Computed properties of Re2Si (I4/mmm)

Re2Si was derived from Re2Al (I4/mmm) by replacing Al by Si.

Method
PBEsol: plane-wave DFT (VASP), gave the structure
PET-OMAD-S: machine-learned potential, relaxed for itself

Computing times, on virtual CPUs of a shared server
Method | k-points | One run
PBEsol (VASP) | 12×12×12 | not given
SCAN (GPAW) | 12×12×12 | 9.1 min on 2 CPUs
PET-OMAD-S | n/a | under 1 s on 1 CPU
One run is the wall time to compute the 3-atom cell from scratch, at fixed geometry with those k-points, plus any analysis of its bands, orbitals and charges, which differs between methods.

The density of states is a broadened average over interpolated bands, and can be 20% or more from the value at the Fermi level itself. The Fermi velocity is from interpolated bands, which at times puts it 10 to 20% too low.

Properties
Property | PBEsol | PET-OMAD-S
Formation energy (eV/atom) | −0.269 | −0.285
Volume per atom (Å³) | 13.44 | 13.43
Bulk modulus (GPa) | 341 | 301
Density of states at E_F (states/eV per atom) | 0.41 | n/a
Shear modulus (GPa) | 159 | 137
Debye temperature from elasticity (K) | 434 | 403
Highest phonon at Γ (cm⁻¹) | 345 | 350
Mean Fermi velocity (10⁵ m/s) | 6.5 | n/a

It has no band gap in PBEsol, and the states at the Fermi level are mainly Re d.

Stability
At 0 K, PBEsol finds no imaginary vibration at the zone centre.

Structure
data_Re2Si
_symmetry_space_group_name_H-M 'I4/mmm'
_symmetry_Int_Tables_number 139
_cell_length_a 2.912
_cell_length_b 2.912
_cell_length_c 9.509
_cell_angle_alpha 90
_cell_angle_beta 90
_cell_angle_gamma 90
loop_
_atom_site_label
_atom_site_fract_x
_atom_site_fract_y
_atom_site_fract_z
Si1 0 0 0
Re1 0 0 0.3417